Mn5GeSi2 (Amm2)

The starting structure is Materials Project mp-1221552.

Method
VASP relaxed the atoms and the lattice in PBE, with PBE PAW potentials (Si, Mn_pv, Ge_d), a 520 eV cutoff, Gaussian smearing of 0.1 eV and 6×5×5 k-points along the computed cell's own vectors. The spins are collinear and spin–orbit coupling is left out, so no moment has an orbital part. An atom's moment is the part within a sphere round it, so the atoms' moments needn't add up to the cell's. In a test, such moments on V to Ni lay typically 0.2 to 0.4 μB from measured ordered moments. In a test, a search of spin orders like the one below ended with antiparallel spins for three in four known antiferromagnets, and with parallel ones for seven in eight ferromagnets.

Computing times, on virtual CPUs of a shared Intel Xeon server
Method | k-points | Work | Runs | Total CPU time
PBE (VASP) | 6×5×5 | 1 cell of 16 atoms, relaxed | 5 | 9.2 h
A total includes any relaxation, mostly from another method's geometry, and further runs for band edges, spin states, other properties or references, whose cells and meshes can differ.

The PBE formation energy is against the pure elements, each relaxed by the same method, and has no fitted corrections. In a test on known compounds, such values lay typically 0.05 eV per atom from measured enthalpies, and over 0.18 in one case of ten. It doesn't show whether the crystal is stable against other compounds.

Structure
The crystal is orthorhombic, Amm2 (No. 38), with a = 4.849 Å, b = 12.048 Å, c = 6.996 Å. These and the sites are of the conventional cell, and the computed one has 16 atoms.

Element | Site | Position | Spin moment in PBE (μB)
Si | 2b | 1/2, 0, 0.3994 | −0.12
Si | 4d | 0, 0.1974, 0.1966 | −0.12
Si | 2a | 0, 0, 0.6039 | −0.12
Mn | 8f | 0.2463, 0.1650, 0.4986 | 1.90
Mn | 4e | 1/2, 0.1186, 0.1258 | 2.94
Mn | 2b | 1/2, 0, 0.7471 | 2.79
Mn | 4d | 0, 0.3790, 0.3781 | 2.92
Mn | 2a | 0, 0, 0.2504 | 2.82
Ge | 4e | 1/2, 0.3018, 0.3025 | −0.14

Results
Property | Method and value
Net spin moment of the 16-atom cell | PBE gives 24.18 μB
Formation energy | PBE gives −0.239 eV/atom
Volume | PBE gives 12.77 Å³ per atom

In PBE the state given has parallel spins, and no gap or one of under 0.1 eV. Its spins started with sizes of 4 μB on Mn. The crystal was first relaxed from a start with parallel spins, and two other patterns of signs were then tried at that geometry. The first state is the one given. The nearest other had antiparallel spins that don't cancel, with a net moment of 17.83 μB for this cell, and lay 17 meV per atom of Mn above it. An order that wasn't tried may lie lower. The relaxation kept the symmetry of the atoms and their starting spins. Any distortions of under 0.02 Å were then averaged out.